Trigonal In2Al2N3Sb from first principles

The starting structure is that of InN (P6_3mc), with 1/4 of the N replaced by Sb and 1/2 of the In replaced by Al in one ordered arrangement.

The geometry is from r2SCAN+D3(BJ) (VASP, 520 eV cutoff) under symmetry constraints. Values from rev-vdW-DF2 (VASP) follow a separate relaxation.

Computing times, on virtual CPUs of a shared Intel Xeon server
Method | k-points | One run
r2SCAN+D3(BJ) (VASP) | 14×14×3 | not given
r2SCAN+D3(BJ) (GPAW) | 14×14×3 | 9.2 min on 6 CPUs
rev-vdW-DF2 (VASP) | 14×14×3 | not given
r2SCAN+D4 (VASP) | 14×14×3 | not given
One run is the wall time to compute the 8-atom cell from scratch, at fixed geometry with those k-points, plus any analysis of its bands, orbitals and charges, which differs between methods.

A machine-learned potential finds that this structure, once disturbed, distorts and gains at least 6 meV per atom. The density of states is a broadened average over interpolated bands, and can be 20% or more from the value at the Fermi level itself. The k-mesh alone can make changes of about 3% in the density of states, so its trend here is hardly resolved.

The crystal is trigonal (P3m1). Its primitive cell in fractional coordinates:
a, b, c = 3.211, 3.211, 14.657 Å; α, β, γ = 90°, 90°, 120°
N 0.6667 0.3333 0.3882
N 0.3333 0.6667 0.1761
N 0.6667 0.3333 0.012
Al 0.3333 0.6667 0.0484
Al 0.3333 0.6667 0.4256
In 0.6667 0.3333 0.2378
In 0.6667 0.3333 0.8592
Sb 0.3333 0.6667 0.6126

Property | r2SCAN+D3(BJ) | rev-vdW-DF2
Formation energy (eV/atom) | −0.636 | −0.545
Volume per atom (Å³) | 16.36 | 16.68
Density of states at E_F (states/eV per atom) | 0.12 | 0.15

It has no band gap in r2SCAN+D3(BJ).